Pd3Au2CuSn6 (P-3m1)

The starting structure is that of PdAuSn2 (P-3m1), with 1/3 of the Au replaced by Cu in one ordered arrangement.

Method
VASP relaxed the cell in PBE, with PBE PAW potentials (Cu, Pd, Sn_d, Au), a 500 eV cutoff, Gaussian smearing of 0.1 eV. A copy was also relaxed with the machine-learned potential SevenNet-0.

Computing times, on virtual CPUs of a shared server
Method | k-points | One run
PBE (VASP) | 9×9×2 | 4.2 min on 2 CPUs
SevenNet-0 | n/a | under 1 s on 1 CPU
One run is the wall time to compute the 12-atom cell from scratch, at fixed geometry with those k-points, plus any analysis of its bands, orbitals and charges, which differs between methods.

The density of states is a broadened average over interpolated bands, and can be 20% or more from the value at the Fermi level itself. The k-mesh alone can make changes of about 3% in the density of states, so its trend here is hardly resolved.

Properties
Property | Method and value
Formation energy (eV/atom) | PBE gives −0.325, SevenNet-0 gives −0.347
Bulk modulus (GPa) | SevenNet-0 gives 83
Density of states within 0.4 eV of E_F (states/eV per atom) | PBE gives 0.40

Stability
At 0 K, SevenNet-0 finds no imaginary vibration in a supercell of 48 atoms.

Structure
{"space_group": "P-3m1 (No. 164)", "abc_angstrom": [4.191, 4.191, 16.864], "angles": [90, 90, 120], "sites": [["Cu", "1a", 0, 0, 0], ["Pd", "2c", 0, 0, 0.1577], ["Pd", "1b", 0, 0, 0.5], ["Sn", "2d", 0.6667, 0.3333, 0.0775], ["Sn", "2d", 0.3333, 0.6667, 0.2385], ["Sn", "2d", 0.6667, 0.3333, 0.4196], ["Au", "2c", 0, 0, 0.3292]]}